Crystal record: ZrWN2O2 (Cm)

This crystal was derived from ZrWP2O2 (Cm; itself made from TaNO by substitution) by replacing P by N.

How was it computed?
Structure relaxed by PBE in a DFT program. Also run on that structure: r2SCAN.

Computing times, on virtual CPUs of a shared Intel Xeon (Granite Rapids) server
Method | k-points | One run
PBE | 9×9×5 | 2.2 min on 4 CPUs
r2SCAN | 9×9×5 | 9.9 min on 1 CPU
One run is the wall time to compute the 12-atom cell from scratch, at fixed geometry with those k-points, plus any analysis of its bands, orbitals and charges, which differs between methods.

An atom moved by 1.1 Å as the cell relaxed, so its bonds may not be those that it was built with. The cell's proportions changed by 48% as it relaxed. Spin-orbit coupling is left out of the properties listed below, though the crystal holds W.

What does the calculation predict?
Property | Method and value
Band gap (eV) | PBE gives 1.28, r2SCAN gives 1.56
Formation energy (eV/atom) | PBE gives −1.674
Volume per atom (Å³) | PBE gives 12.80

In PBE the gap is indirect; the valence edge is mainly N p and O p; the conduction edge is mainly W d and N p. The machine-learned potential MACE-MPA-0 has no result, as it relaxes the parent to another structure.

Where are the atoms?
data_ZrWN2O2
_symmetry_space_group_name_H-M 'Cm'
_symmetry_Int_Tables_number 8
_cell_length_a 12.736
_cell_length_b 3.777
_cell_length_c 6.402
_cell_angle_alpha 90
_cell_angle_beta 93.73
_cell_angle_gamma 90
loop_
_atom_site_label
_atom_site_fract_x
_atom_site_fract_y
_atom_site_fract_z
O1 0.2639 0 0.4842
O2 0.5745 0 0.4744
O3 0.1049 0 0.777
O4 0.9106 0 0.2933
N1 0.2797 0 0.0977
N2 0.7499 0 0.7515
N3 0.6132 0 0.092
N4 0.4381 0 0.8344
Zr1 0.4602 0 0.219
Zr2 0.731 0 0.3529
W1 0.583 0 0.8054
W2 0.2911 0 0.8181